Relaxed structures: Cu2HgGeSe2Te2

A uniaxial stress strained Cu2HgGeSe2Te2 along [100]. Positive strain is tensile. Indices refer to the conventional cell of the ordered crystal (Amm2). On the tetragonal axes of the simpler crystal in which Se and Te aren't told apart, [100] is of the type <110>. The atoms and the rest of the lattice relaxed, so that the only stress is the imposed one.

Cu2HgGeSe2Te2 (Amm2), relaxed in PBEsol (VASP):
{"group": "Amm2", "cell": {"a": 8.427, "b": 8.439, "c": 11.424}, "sites": [["Cu", "8f", 0.2643, 0.2375, 0.0082], ["Ge", "2a", 0, 0, 0.2619], ["Ge", "2b", 0.5, 0, 0.7577], ["Hg", "2a", 0, 0, 0.7657], ["Hg", "2b", 0.5, 0, 0.2464], ["Se", "4c", 0.2734, 0, 0.8949], ["Se", "4e", 0.5, 0.2303, 0.6227], ["Te", "4c", 0.2442, 0, 0.4002], ["Te", "4d", 0, 0.2357, 0.1164]]}

Cu2HgGeSe2Te2 (Amm2), relaxed in GAM (VASP):
{"group": "Amm2", "cell": {"a": 8.815, "b": 8.795, "c": 11.864}, "sites": [["Cu", "8f", 0.2637, 0.2398, 0.0084], ["Ge", "2a", 0, 0, 0.2614], ["Ge", "2b", 0.5, 0, 0.759], ["Hg", "2a", 0, 0, 0.7605], ["Hg", "2b", 0.5, 0, 0.2509], ["Se", "4c", 0.2806, 0, 0.8902], ["Se", "4e", 0.5, 0.2233, 0.6283], ["Te", "4c", 0.2382, 0, 0.3962], ["Te", "4d", 0, 0.2299, 0.1192]]}

Cu2HgGeSe2Te2 (Amm2), +1.2% uniaxial strain along [100], relaxed in r2SCAN (VASP):
{"group": "Amm2", "cell": {"a": 8.605, "b": 8.495, "c": 11.397}, "sites": [["Cu", "8f", 0.2641, 0.2382, 0.0093], ["Ge", "2a", 0, 0, 0.262], ["Ge", "2b", 0.5, 0, 0.7587], ["Hg", "2a", 0, 0, 0.7655], ["Hg", "2b", 0.5, 0, 0.2472], ["Se", "4c", 0.277, 0, 0.8934], ["Se", "4e", 0.5, 0.2271, 0.6236], ["Te", "4c", 0.2422, 0, 0.3978], ["Te", "4d", 0, 0.2338, 0.1164]]}

Cu2HgGeSe2Te2 (Amm2), +1.2% uniaxial strain along [100], relaxed in PBEsol (VASP):
{"group": "Amm2", "cell": {"a": 8.528, "b": 8.438, "c": 11.328}, "sites": [["Cu", "8f", 0.2641, 0.2374, 0.0091], ["Ge", "2a", 0, 0, 0.2624], ["Ge", "2b", 0.5, 0, 0.7579], ["Hg", "2a", 0, 0, 0.766], ["Hg", "2b", 0.5, 0, 0.2472], ["Se", "4c", 0.2736, 0, 0.8945], ["Se", "4e", 0.5, 0.2302, 0.6218], ["Te", "4c", 0.244, 0, 0.3998], ["Te", "4d", 0, 0.2356, 0.1153]]}

Cu2HgGeSe2Te2 (Amm2), +1.2% uniaxial strain along [100], relaxed in GAM (VASP):
{"group": "Amm2", "cell": {"a": 8.921, "b": 8.799, "c": 11.778}, "sites": [["Cu", "8f", 0.2643, 0.2396, 0.0087], ["Ge", "2a", 0, 0, 0.2618], ["Ge", "2b", 0.5, 0, 0.7595], ["Hg", "2a", 0, 0, 0.76], ["Hg", "2b", 0.5, 0, 0.2518], ["Se", "4c", 0.2814, 0, 0.8901], ["Se", "4e", 0.5, 0.2231, 0.628], ["Te", "4c", 0.2378, 0, 0.3961], ["Te", "4d", 0, 0.2295, 0.1183]]}

Cu2HgGeSe2Te2 (Amm2), +2.4% uniaxial strain along [100], relaxed in r2SCAN (VASP):
{"group": "Amm2", "cell": {"a": 8.707, "b": 8.503, "c": 11.296}, "sites": [["Cu", "8f", 0.2641, 0.2381, 0.0099], ["Ge", "2a", 0, 0, 0.2626], ["Ge", "2b", 0.5, 0, 0.7589], ["Hg", "2a", 0, 0, 0.7654], ["Hg", "2b", 0.5, 0, 0.2482], ["Se", "4c", 0.2774, 0, 0.893], ["Se", "4e", 0.5, 0.2271, 0.6229], ["Te", "4c", 0.242, 0, 0.3977], ["Te", "4d", 0, 0.2334, 0.1154]]}

Cu2HgGeSe2Te2 (Amm2), +2.4% uniaxial strain along [100], relaxed in PBEsol (VASP):
{"group": "Amm2", "cell": {"a": 8.629, "b": 8.435, "c": 11.235}, "sites": [["Cu", "8f", 0.2639, 0.2373, 0.01], ["Ge", "2a", 0, 0, 0.2631], ["Ge", "2b", 0.5, 0, 0.7582], ["Hg", "2a", 0, 0, 0.7662], ["Hg", "2b", 0.5, 0, 0.248], ["Se", "4c", 0.2738, 0, 0.894], ["Se", "4e", 0.5, 0.2301, 0.6209], ["Te", "4c", 0.2438, 0, 0.3995], ["Te", "4d", 0, 0.2352, 0.1143]]}

Cu2HgGeSe2Te2 (Amm2), +2.4% uniaxial strain along [100], relaxed in GAM (VASP):
{"group": "Amm2", "cell": {"a": 9.027, "b": 8.804, "c": 11.692}, "sites": [["Cu", "8f", 0.2645, 0.2396, 0.009], ["Ge", "2a", 0, 0, 0.2624], ["Ge", "2b", 0.5, 0, 0.7601], ["Hg", "2a", 0, 0, 0.7595], ["Hg", "2b", 0.5, 0, 0.2524], ["Se", "4c", 0.2821, 0, 0.8901], ["Se", "4e", 0.5, 0.2229, 0.6276], ["Te", "4c", 0.2375, 0, 0.3961], ["Te", "4d", 0, 0.2291, 0.1175]]}

Cu2HgGeSe2Te2 (Amm2), +3.6% uniaxial strain along [100], relaxed in r2SCAN (VASP):
{"group": "Amm2", "cell": {"a": 8.809, "b": 8.512, "c": 11.194}, "sites": [["Cu", "8f", 0.2643, 0.2382, 0.0105], ["Ge", "2a", 0, 0, 0.263], ["Ge", "2b", 0.5, 0, 0.7594], ["Hg", "2a", 0, 0, 0.7653], ["Hg", "2b", 0.5, 0, 0.2492], ["Se", "4c", 0.2779, 0, 0.8928], ["Se", "4e", 0.5, 0.2269, 0.6224], ["Te", "4c", 0.2417, 0, 0.3975], ["Te", "4d", 0, 0.2331, 0.1144]]}

Cu2HgGeSe2Te2 (Amm2), +3.6% uniaxial strain along [100], relaxed in PBEsol (VASP):
{"group": "Amm2", "cell": {"a": 8.73, "b": 8.442, "c": 11.132}, "sites": [["Cu", "8f", 0.2637, 0.2374, 0.0107], ["Ge", "2a", 0, 0, 0.2637], ["Ge", "2b", 0.5, 0, 0.7585], ["Hg", "2a", 0, 0, 0.7666], ["Hg", "2b", 0.5, 0, 0.2486], ["Se", "4c", 0.2741, 0, 0.8937], ["Se", "4e", 0.5, 0.23, 0.6201], ["Te", "4c", 0.2437, 0, 0.3993], ["Te", "4d", 0, 0.2349, 0.1133]]}

Cu2HgGeSe2Te2 (Amm2), +3.6% uniaxial strain along [100], relaxed in GAM (VASP):
{"group": "Amm2", "cell": {"a": 9.133, "b": 8.809, "c": 11.605}, "sites": [["Cu", "8f", 0.2652, 0.2396, 0.0092], ["Ge", "2a", 0, 0, 0.2631], ["Ge", "2b", 0.5, 0, 0.7607], ["Hg", "2a", 0, 0, 0.7585], ["Hg", "2b", 0.5, 0, 0.2533], ["Se", "4c", 0.283, 0, 0.89], ["Se", "4e", 0.5, 0.2227, 0.6274], ["Te", "4c", 0.2372, 0, 0.3962], ["Te", "4d", 0, 0.2284, 0.1167]]}

Cu2HgGeSe2Te2 (Amm2), +3.6% uniaxial strain along [100], other dimensions held, relaxed in r2SCAN (VASP):
{"group": "Amm2", "cell": {"a": 8.809, "b": 8.495, "c": 11.49}, "sites": [["Cu", "8f", 0.2644, 0.2379, 0.0103], ["Ge", "2a", 0, 0, 0.2627], ["Ge", "2b", 0.5, 0, 0.7593], ["Hg", "2a", 0, 0, 0.7646], ["Hg", "2b", 0.5, 0, 0.2501], ["Se", "4c", 0.2779, 0, 0.8922], ["Se", "4e", 0.5, 0.2273, 0.623], ["Te", "4c", 0.2413, 0, 0.3968], ["Te", "4d", 0, 0.2329, 0.1154]]}

Cu2HgGeSe2Te2 (Amm2), +3.6% uniaxial strain along [100], other dimensions held, relaxed in PBEsol (VASP):
{"group": "Amm2", "cell": {"a": 8.73, "b": 8.439, "c": 11.424}, "sites": [["Cu", "8f", 0.2639, 0.2374, 0.0105], ["Ge", "2a", 0, 0, 0.2635], ["Ge", "2b", 0.5, 0, 0.7585], ["Hg", "2a", 0, 0, 0.7656], ["Hg", "2b", 0.5, 0, 0.2492], ["Se", "4c", 0.274, 0, 0.8935], ["Se", "4e", 0.5, 0.2304, 0.6207], ["Te", "4c", 0.2435, 0, 0.3987], ["Te", "4d", 0, 0.2346, 0.1143]]}

Cu2HgGeSe2Te2 (Amm2), +3.6% uniaxial strain along [100], other dimensions held, relaxed in GAM (VASP):
{"group": "Amm2", "cell": {"a": 9.133, "b": 8.795, "c": 11.867}, "sites": [["Cu", "8f", 0.2651, 0.2403, 0.0092], ["Ge", "2a", 0, 0, 0.2629], ["Ge", "2b", 0.5, 0, 0.761], ["Hg", "2a", 0, 0, 0.7578], ["Hg", "2b", 0.5, 0, 0.2531], ["Se", "4c", 0.2833, 0, 0.8894], ["Se", "4e", 0.5, 0.2226, 0.6283], ["Te", "4c", 0.2372, 0, 0.3951], ["Te", "4d", 0, 0.2282, 0.1177]]}
